Monoclinic Na5InGe2 from first principles

The starting structure is that of Na5GaGe2 (P2_1/m), with Ga replaced by In.

VASP relaxed the cell in PBEsol, with PBE PAW potentials (Na_pv, Ge_d, In_d), a 500 eV cutoff, Gaussian smearing of 0.1 eV. A copy was also relaxed with the machine-learned potential MACE-MPA-0.

Computing times, on virtual CPUs of a shared server
Method | k-points | One run
PBEsol (VASP) | 6×4×4 | 3.7 min on 8 CPUs
MACE-MPA-0 | n/a | under 1 s on 1 CPU
One run is the wall time to compute the 16-atom cell from scratch, at fixed geometry with those k-points, plus any analysis of its bands, orbitals and charges, which differs between methods.

The density of states is a broadened average over interpolated bands, and can be 20% or more from the value at the Fermi level itself. The orbitals' densities at the program's own Fermi level add up to more than the PBEsol density of states. Two such values in three are over 10% too low, and some by half. The k-mesh alone can make changes of about 3% in the density of states, so its trend here is hardly resolved. A review of the runs doubts the density of states, as the average over energy may be far from the value at the Fermi level itself, and can even change the other way.

The crystal is monoclinic (P21/m). Its primitive cell in POSCAR format:
Na5InGe2
1.0
5.7579 0 -0.0006
0 9.2969 0
-0.9409 0 8.2371
Na Ge In
10 4 2
Direct
0.4028 0.4267 0.3124
0.5972 0.9267 0.6876
0.5972 0.5733 0.6876
0.4028 0.0733 0.3124
0.8303 0.9312 0.1255
0.1697 0.4312 0.8745
0.1697 0.0688 0.8745
0.8303 0.5688 0.1255
0.0805 0.75 0.4839
0.9195 0.25 0.5161
0.5591 0.75 0.3639
0.4409 0.25 0.6361
0.0333 0.75 0.8329
0.9667 0.25 0.1671
0.3215 0.75 0.0861
0.6785 0.25 0.9139

Formation energy (eV/atom): PBEsol gives −0.090, MACE-MPA-0 gives −0.088
Volume per atom (Å³): PBEsol gives 27.56, MACE-MPA-0 gives 28.35
Bulk modulus (GPa): MACE-MPA-0 gives 19
Density of states within 0.4 eV of E_F (states/eV per atom): PBEsol gives 0.18

It has no band gap in PBEsol.

At 0 K, MACE-MPA-0 finds no imaginary vibration in a supercell of 64 atoms.